Computed properties of MnCoPtNi9 (P4mm)

MnCoPtNi9 was derived from MnFePtNi9 (P4mm; itself made from MnNi3 by substitution) by replacing Fe by Co.

How was it computed?
Structure relaxed by PBEsol in the program VASP. Relaxed separately: the machine-learned potential MACE-MPA-0.

Computing times, on virtual CPUs of a shared server
Method | k-points | Work | Runs | Total CPU time
PBEsol (VASP) | 9×9×3 | 4 cells of 12 atoms, relaxed | 35 | 5.2 h
MACE-MPA-0 | n/a | 4 cells of 12 atoms, relaxed, some with phonons and elastic constants | 213 | 3.6 min
This crystal was computed as one of a series. A total includes any relaxation, mostly from another method's geometry, and further runs for band edges, spin states, other properties or references, whose cells and meshes can differ.

The formation energy's elemental references include antiferromagnetic fcc Mn. The density of states is a broadened average over interpolated bands, and can be 20% or more from the value at the Fermi level itself. The spins were started parallel, and another order may lie lower.

Where are the atoms?
The crystal is tetragonal (P4mm). Its primitive cell in extended XYZ format, in Å:
12
Lattice="0 -2.4957 2.4957 0 2.4957 2.4957 -10.5784 0 0" pbc="T T T"
Mn -0.044 0 0
Co -3.51 0 0
Ni -8.881 1.248 1.248
Ni -8.881 -1.248 1.248
Ni -0.053 0 2.496
Ni -5.175 1.248 1.248
Ni -5.175 -1.248 1.248
Ni -7.041 0 2.496
Ni -1.809 1.248 1.248
Ni -1.809 -1.248 1.248
Ni -3.492 0 2.496
Pt -7.022 0 0

What does the calculation predict?
Property | Method and value
Formation energy (eV/atom) | PBEsol gives −0.041, MACE-MPA-0 gives −0.053
Spin moment per atom (μB) | PBEsol gives 0.90
Volume per atom (Å³) | PBEsol gives 10.98, MACE-MPA-0 gives 11.56
Bulk modulus (GPa) | MACE-MPA-0 gives 205
Density of states within 0.4 eV of E_F (states/eV per atom) | PBEsol gives 1.32

It has no band gap in PBEsol, and the states at the Fermi level are mainly Ni d.

What is known of its stability?
At 0 K, MACE-MPA-0 finds no imaginary vibration in a supercell of 48 atoms.